Computed properties of Pb4CdSeSTe3 (Cm)

This crystal was modelled from Pb4HgSe2Te3 (Cm; itself made from PbTe by substitution) by replacing Hg by Cd, then replacing 50% of the Se by S in an ordered pattern.

How was it computed?
r2SCAN: meta-GGA DFT (VASP), gave the structure
B1WC: hybrid DFT (VASP), at the r2SCAN geometry

Computing times, on virtual CPUs of a shared Intel Xeon server
Method | k-points | One run
r2SCAN (VASP) | 6×6×6 | not given
r2SCAN (GPAW) | 6×6×6 | 21 min on 8 CPUs
revTPSS (VASP) | 6×6×6 | not given
TASK (GPAW) | 6×6×6 | 16 min on 8 CPUs
B1WC (VASP) | 3×3×3 | not given
One run is the wall time to compute the 10-atom cell from scratch, at fixed geometry with those k-points, plus any analysis of its bands, orbitals and charges, which differs between methods.

The B1WC k-mesh misses a band edge, which was reached by a step of 0.24 eV along the r2SCAN bands. Spin-orbit coupling is left out of the properties listed below, though the crystal holds Pb and Te. The formation energy's elemental references include the S8 molecule. B1WC is a global hybrid on the Wu-Cohen GGA, made for ferroelectric oxides.

Where are the atoms?
{"space_group": "Cm (No. 8)", "abc_angstrom": [14.727, 4.432, 10.885], "angles": [90, 119.83, 90], "sites": [["S", "2a", 0.6161, 0, 0.4028], ["Se", "2a", 0.398, 0, 0.5737], ["Te", "2a", 0.0088, 0, 0.0197], ["Te", "2a", 0.7853, 0, 0.2059], ["Te", "2a", 0.2107, 0, 0.8009], ["Cd", "2a", 0.1904, 0, 0.3185], ["Pb", "2a", 0.9996, 0, 0.4936], ["Pb", "2a", 0.7968, 0, 0.6741], ["Pb", "2a", 0.592, 0, 0.8915], ["Pb", "2a", 0.4024, 0, 0.1193]]}

What does the calculation predict?
Method | Band gap (eV) | Formation energy (eV/atom) | Volume per atom (Å³) | Harmonic-mean electron mass (m_e)
r2SCAN | 0.70 | −0.527 | 30.81 | 0.176
B1WC | 1.02 | n/a | n/a | n/a

In r2SCAN the gap is indirect; the valence edge is mainly Te p and Pb s; the conduction edge is mainly Pb p and Cd s. PBEsol in the program VASP disagrees on the band gap, giving 0.28 eV. Local-orbital PBEsol in the program GPAW disagrees on the band gap, giving 0.43 eV. The hybrid HSE06 in the program VASP has no result, as it relaxes the crystal to another structure.

What is known of its stability?
At 0 K, the machine-learned potential PET-OMat-S finds no imaginary vibration in a supercell of 80 atoms. Its r2SCAN energy of mixing from Pb4CdSe2Te3 and Pb4CdS2Te3 in the Cm structure is +4 meV/atom.